Crystal record: Zr5Ta3Co2Ni2 (Cm)

This crystal was derived from Ta2Ni (I4/mcm) by making a 1 + 1 superlattice of Ni and Co (110) planes, then replacing 62.5% of the Ta by Zr in an ordered pattern.

VASP relaxed the cell in r2SCAN, with PBE PAW potentials (Co, Ni, Zr_sv, Ta_pv), a 450 eV cutoff, Gaussian smearing of 0.1 eV. That geometry also served for SOGGA11 (VASP). A copy was also relaxed with PBEsol (VASP) and the machine-learned potential MACE-MPA-0.

Computing times, on virtual CPUs of a shared AMD EPYC server
Method | k-points | One run
r2SCAN (VASP) | 7×7×4 | not given
r2SCAN (GPAW) | 7×7×4 | 11 min on 8 CPUs
PBEsol (VASP) | 7×7×4 | not given
SOGGA11 (VASP) | 7×7×4 | not given
MACE-MPA-0 | n/a | under 1 s on 1 CPU
One run is the wall time to compute the 12-atom cell from scratch, at fixed geometry with those k-points, plus any analysis of its bands, orbitals and charges, which differs between methods.

The properties listed below are for a state with no moment on Co or Ni. SOGGA11 is a GGA of the Minnesota family, which keeps the gradient expansion to second order and was otherwise fitted to molecules. The density of states is a broadened average over interpolated bands, and can be 20% or more from the value at the Fermi level itself.

Monoclinic, Cm (No. 8), with a = 8.999 Å, b = 5.177 Å, c = 8.782 Å, β = 90.6°
Co 4b (0.002, 0.250, 0.002)
Ni 4b (0.002, 0.251, 0.501)
Zr 2a (0.751, 0, 0.406), 2a (0.249, 0, 0.915), 2a (0.249, 0, 0.584), 2a (0.412, 0, 0.243), 2a (0.910, 0, 0.758)
Ta 2a (0.750, 0, 0.083), 2a (0.087, 0, 0.240), 2a (0.585, 0, 0.763)

Method | Formation energy (eV/atom) | Volume per atom (Å³) | Bulk modulus (GPa) | Density of states within 0.4 eV of E_F (states/eV per atom)
r2SCAN | −0.194 | 17.05 | n/a | 0.99
PBEsol | −0.259 | 16.58 | n/a | 1.04
MACE-MPA-0 | −0.236 | 17.31 | 152 | n/a
SOGGA11 | n/a | n/a | n/a | 1.08

It has no band gap in r2SCAN.

At 0 K, MACE-MPA-0 finds no imaginary vibration in a supercell of 48 atoms. Its r2SCAN energy of mixing from Ta4CoNi and Zr4CoNi in the Cmme structure is +40 meV/atom.